Crystal record: Nb8Pt (Fmmm)

This crystal was modelled from Nb8Pd (Fmmm) by replacing Pd by Pt.

How was it computed?
We optimised the atoms and lattice with plane-wave r2SCAN in our DFT code, keeping the symmetry. For comparison we relaxed it with the hybrid HSE06 (our DFT code), PBEsol (our DFT code) and the machine-learned potential MACE-MPA-0.

Computing times, on virtual CPUs of a shared AMD EPYC server
Method | k-points | One run
r2SCAN (our DFT code) | 8×8×8 | 76 s on 1 CPU
PBEsol (our DFT code) | 8×8×8 | 70 s on 1 CPU
SCAN+rVV10 (VASP) | 8×8×8 | not given
r2SCAN+SOC (our DFT code) | 8×8×8 | 86 s on 4 CPUs
HSE06 (our DFT code) | 8×8×8 | 56 s on 12 CPUs
HISS (our DFT code) | 8×8×8 | 65 s on 12 CPUs
MACE-MPA-0 | n/a | under 1 s on 1 CPU
One run is the wall time to compute the 9-atom cell from scratch, at fixed geometry with those k-points, plus any analysis of its bands, orbitals and charges, which differs between methods.

HSE06 tends to make a metal's bands too wide and its moments too large, so a GGA is often nearer to measurement. The density of states is a broadened average over interpolated bands, and can be 20% or more from the value at the Fermi level itself.

Where are the atoms?
The crystal is orthorhombic, Fmmm (No. 69), with a = 4.625 Å, b = 9.865 Å, c = 13.866 Å. Its sites are Nb 8h (0, 0.333, 0), 8i (0, 0, 0.3368), 16m (0, 0.165, 0.1666); Pt 4a (0, 0, 0).

What does the calculation predict?
Property | r2SCAN | HSE06 | PBEsol | MACE-MPA-0
Formation energy (eV/atom) | −0.188 | −0.208 | −0.173 | −0.157
Volume per atom (Å³) | 17.57 | 17.35 | 17.14 | 17.83
Bulk modulus (GPa) | 193 | n/a | 201 | 197
Density of states at E_F (states/eV per atom) | 0.77 | 0.61 | 0.78 | n/a
Shear modulus (GPa) | 66 | n/a | 72 | 43
Debye temperature from elasticity (K) | 333 | n/a | 346 | 273
Highest phonon at Γ (cm⁻¹) | n/a | n/a | 228 | 211

It has no band gap in r2SCAN, and the states at the Fermi level are mainly Nb d. It has none in HSE06 or HISS either. The tight-binding model GFN1-xTB disagrees on the bulk modulus, giving 109 GPa.

What is known of its stability?
At 0 K, PBEsol finds no imaginary vibration at the zone centre.